Relaxed structures: ScZrTaO6

One point defect at a time was put into ScZrTaO6: Sc-on-Zr antisite; Ta vacancy; Zr-on-Ta antisite. The perfect cell has 36 atoms. Its lattice was held, and the atoms relaxed.

A neutral Sc-on-Zr antisite in ScZrTaO6 (P42nm), 36-atom cell, relaxed in r2SCAN:
36
Lattice="-4.7993 4.7993 0 -4.7993 -4.7993 0 4.7993 0 9.5181" pbc="T T T"
O -3.318 -1.482 0.08
Sc 0 0 0.054
O -6.281 1.482 0.08
O -1.483 1.483 0.088
O -3.316 3.316 0.088
O -3.804 -3.804 1.597
Ta -2.4 -2.4 1.595
O -5.78 -0.98 1.6
O -0.996 -0.996 1.597
O -3.819 0.98 1.6
Ta -2.4 2.4 1.637
O -3.324 -1.475 3.097
O -6.275 1.475 3.097
O -1.481 1.481 3.092
O -3.318 3.318 3.092
Zr -4.799 0 3.169
Sc 0 0 3.168
Sc -2.4 2.4 4.743
Sc -2.4 -2.4 4.764
O -5.714 -0.915 4.847
O -3.884 0.915 4.847
O -0.924 -0.924 4.857
O 0.924 0.924 4.857
Ta 0 0 6.29
O -1.411 -3.388 6.37
O -3.388 -1.411 6.37
O 1.418 -1.418 6.367
Ta -4.799 0 6.365
O -1.418 1.418 6.367
O -0.924 -0.924 7.849
O 0.924 0.924 7.849
O -3.877 0.923 7.857
Zr -2.4 2.4 7.929
O -0.923 3.877 7.857
Zr -2.4 -2.4 7.958
Sc 0 0 9.489

A neutral Sc-on-Zr antisite in ScZrTaO6 (P42nm), 36-atom cell, relaxed in PBEsol:
36
Lattice="-4.7882 4.7882 0 -4.7882 -4.7882 0 4.7882 0 9.4767" pbc="T T T"
O -3.312 -1.476 0.077
Sc 0 0 0.054
O -6.264 1.476 0.077
O -1.477 1.477 0.085
O -3.311 3.311 0.085
O -3.798 -3.798 1.59
Ta -2.394 -2.394 1.587
O -5.764 -0.976 1.591
O -0.99 -0.99 1.59
O -3.813 0.976 1.591
Ta -2.394 2.394 1.629
O -3.318 -1.47 3.087
O -6.259 1.47 3.087
O -1.476 1.476 3.084
O -3.312 3.312 3.084
Zr -4.788 0 3.156
Sc 0 0 3.156
Sc -2.394 -2.394 4.742
Sc -2.394 2.394 4.721
O -5.703 -0.915 4.823
O -0.924 -0.924 4.831
O -3.873 0.915 4.823
O 0.924 0.924 4.831
O -1.411 -3.377 6.341
O -3.377 -1.411 6.341
O 1.417 -1.417 6.339
Ta -4.788 0 6.337
Ta 0 0 6.263
O -1.417 1.417 6.339
O -0.923 -0.923 7.817
O -3.866 0.922 7.828
O 0.923 0.923 7.817
O -0.922 3.866 7.828
Zr -2.394 -2.394 7.923
Zr -2.394 2.394 7.895
Sc 0 0 9.446

A neutral Ta vacancy in ScZrTaO6 (P42nm), 36-atom cell, spin-polarized, relaxed in r2SCAN:
35
Lattice="-4.7993 4.7993 0 -4.7993 -4.7993 0 4.7993 0 9.5181" pbc="T T T"
Sc -4.661 -0.166 0.015
O -3.387 3.367 0.157
O -6.128 1.389 0.461
O -1.107 -0.858 1.523
O -3.872 -3.749 1.62
Ta -2.414 -2.303 1.558
O -3.653 0.852 1.597
Ta -2.38 2.399 1.562
O -5.707 -1.019 1.688
O -3.45 3.285 2.931
O -1.517 1.559 3.145
O -3.364 -1.545 3.232
Zr -4.742 0.101 3.202
Zr -0.046 0.09 3.172
O -6.274 1.521 3.165
O -1.295 -1.306 4.275
Sc -2.521 2.61 4.662
O -5.804 -0.753 4.833
O 0.954 0.472 4.78
Sc -2.669 -2.783 4.892
O -3.953 1.041 4.879
O -1.409 1.549 6.037
O -3.464 -1.426 6.246
Ta -4.853 0.04 6.388
O -1.46 -3.313 6.536
O -3.042 3.001 6.679
O -3.745 0.825 7.83
O -0.901 3.832 7.847
Zr -2.379 -2.017 7.911
Zr -1.807 1.82 7.99
O -1.231 -0.407 8.065
O 0.562 1.492 8.22
Sc -0.051 -4.698 9.516
O -1.456 -3.148 9.48
O 1.571 -1.653 9.488

A neutral Ta vacancy in ScZrTaO6 (P42nm), 36-atom cell, spin-polarized, relaxed in PBEsol:
35
Lattice="-4.7882 4.7882 0 -4.7882 -4.7882 0 4.7882 0 9.4767" pbc="T T T"
Sc -4.848 -4.678 0.008
O -3.385 3.373 0.163
O -6.117 1.358 0.492
O -1.118 -0.851 1.531
O -3.892 -3.74 1.635
Ta -2.43 -2.309 1.558
O -3.613 0.822 1.57
Ta -2.35 2.385 1.576
O -5.681 -1.016 1.676
O -3.5 3.265 2.854
O -6.254 1.495 3.141
O -3.375 -1.57 3.227
Zr -4.692 0.112 3.179
Zr -0.105 0.079 3.195
O -1.525 1.59 3.178
O -1.261 -1.342 4.272
O 1.097 0.31 4.717
Sc -2.601 2.777 4.661
O -5.753 -0.749 4.797
Sc -2.635 -2.803 4.859
O -3.94 1.071 4.855
O -1.479 1.629 5.98
O -3.46 -1.442 6.19
Ta -4.82 0.062 6.352
O -1.463 -3.313 6.515
O -2.977 2.976 6.679
O -3.722 0.81 7.808
O -0.879 3.835 7.824
Zr -2.428 -2.028 7.88
O -1.261 -0.4 8.028
Zr -1.776 1.829 7.965
O 0.526 1.517 8.202
O -1.463 -3.142 9.423
O 1.58 -1.663 9.422
Sc 0.155 -0.147 9.452

A neutral Zr-on-Ta antisite in ScZrTaO6 (P42nm), 36-atom cell, relaxed in r2SCAN:
36
Lattice="-4.7993 4.7993 0 -4.7993 -4.7993 0 4.7993 0 9.5181" pbc="T T T"
Sc -4.799 0 0.006
Sc 0 0 0.005
O -3.318 -1.481 0.094
O -6.28 1.481 0.094
O -1.479 1.479 0.104
O -3.32 3.32 0.104
O -3.81 -3.81 1.578
Ta -2.4 -2.4 1.574
O -5.788 -0.989 1.63
O -0.99 -0.99 1.578
O -3.81 0.989 1.63
Ta -2.4 2.4 1.601
O -3.326 -1.473 3.078
O -6.272 1.473 3.078
O -1.478 1.478 3.086
O -3.321 3.321 3.086
Zr -4.799 0 3.181
Zr 0 0 3.183
Sc -2.4 -2.4 4.741
O -0.941 -0.941 4.742
O 0.941 0.941 4.742
O -5.712 -0.913 4.847
O -3.887 0.913 4.847
Sc -2.4 2.4 4.775
O -1.414 -3.385 6.365
O 1.464 -1.464 6.359
O -3.385 -1.414 6.365
Ta -4.799 0 6.357
Zr 0 0 6.359
O -1.464 1.464 6.359
Zr -2.4 -2.4 7.946
O -3.883 0.917 7.858
Zr -2.4 2.4 7.91
O -0.917 3.883 7.858
O -0.945 -0.945 7.961
O 0.945 0.945 7.961

A neutral Zr-on-Ta antisite in ScZrTaO6 (P42nm), 36-atom cell, relaxed in PBEsol:
36
Lattice="-4.7882 4.7882 0 -4.7882 -4.7882 0 4.7882 0 9.4767" pbc="T T T"
Sc -4.788 0 0.004
Sc 0 0 0.004
O -3.313 -1.475 0.09
O -6.263 1.475 0.09
O -1.473 1.473 0.098
O -3.315 3.315 0.098
O -3.803 -3.803 1.571
Ta -2.394 -2.394 1.568
O -5.772 -0.984 1.622
O -0.985 -0.985 1.571
O -3.804 0.984 1.622
Ta -2.394 2.394 1.593
O -3.32 -1.468 3.07
O -6.257 1.468 3.07
O -1.473 1.473 3.076
O -3.315 3.315 3.076
Zr -4.788 0 3.167
Zr 0 0 3.17
Sc -2.394 -2.394 4.721
O -0.94 -0.94 4.723
O 0.94 0.94 4.723
O -5.701 -0.913 4.823
O -3.875 0.913 4.823
Sc -2.394 2.394 4.754
O -1.413 -3.375 6.337
O 1.461 -1.461 6.329
O -3.375 -1.413 6.337
Ta -4.788 0 6.329
Zr 0 0 6.332
O -1.461 1.461 6.329
O -3.872 0.916 7.828
O -0.916 3.872 7.828
Zr -2.394 -2.394 7.91
O -0.943 -0.943 7.927
O 0.943 0.943 7.927
Zr -2.394 2.394 7.877
